Relaxed structures: SrTiNi2Sb2

In SrTiNi2Sb2, every Sb atom was replaced by P, As or Bi. Each began in the structure of SrTiNi2Sb2, and the atoms and the lattice relaxed within its symmetry.

SrTiNi2Sb2 (R3m), relaxed in vdW-DF-cx (SIESTA):
{"group": "R3m", "cell": {"a": 4.289, "c": 23.7}, "sites": [["Ni", "3a", 0, 0, 0.3861], ["Ni", "3a", 0, 0, 0.8486], ["Sb", "3a", 0, 0, 0.0154], ["Sb", "3a", 0, 0, 0.493], ["Sr", "3a", 0, 0, 0.2539], ["Ti", "3a", 0, 0, 0.753]]}

SrTiNi2P2 (R3m), relaxed in vdW-DF-cx (SIESTA):
{"group": "R3m", "cell": {"a": 3.916, "c": 23.047}, "sites": [["Ni", "3a", 0, 0, 0.1541], ["Ni", "3a", 0, 0, 0.6151], ["P", "3a", 0, 0, 0.509], ["P", "3a", 0, 0, 0.9804], ["Sr", "3a", 0, 0, 0.743], ["Ti", "3a", 0, 0, 0.2484]]}

SrTiNi2As2 (R3m), relaxed in vdW-DF-cx (SIESTA):
{"group": "R3m", "cell": {"a": 4.064, "c": 23.08}, "sites": [["As", "3a", 0, 0, 0.5076], ["As", "3a", 0, 0, 0.9829], ["Ni", "3a", 0, 0, 0.1528], ["Ni", "3a", 0, 0, 0.614], ["Sr", "3a", 0, 0, 0.7445], ["Ti", "3a", 0, 0, 0.2482]]}

SrTiNi2Bi2 (R3m), relaxed in vdW-DF-cx (SIESTA):
{"group": "R3m", "cell": {"a": 4.403, "c": 23.827}, "sites": [["Bi", "3a", 0, 0, 0.5056], ["Bi", "3a", 0, 0, 0.9865], ["Ni", "3a", 0, 0, 0.1504], ["Ni", "3a", 0, 0, 0.6139], ["Sr", "3a", 0, 0, 0.7469], ["Ti", "3a", 0, 0, 0.2466]]}

SrTiNi2As2 (R3m), held on the lattice of SrTiNi2Sb2, relaxed in PBEsol (VASP):
{"group": "R3m", "cell": {"a": 4.256, "c": 23.763}, "sites": [["As", "3a", 0, 0, 0.0223], ["As", "3a", 0, 0, 0.4914], ["Ni", "3a", 0, 0, 0.3882], ["Ni", "3a", 0, 0, 0.8428], ["Sr", "3a", 0, 0, 0.2542], ["Ti", "3a", 0, 0, 0.7511]]}

SrTiNi2As2 (R3m), held on the lattice of SrTiNi2Sb2, relaxed in vdW-DF-cx (SIESTA):
{"group": "R3m", "cell": {"a": 4.288, "c": 23.713}, "sites": [["As", "3a", 0, 0, 0.5075], ["As", "3a", 0, 0, 0.9794], ["Ni", "3a", 0, 0, 0.1567], ["Ni", "3a", 0, 0, 0.6118], ["Sr", "3a", 0, 0, 0.7454], ["Ti", "3a", 0, 0, 0.2491]]}
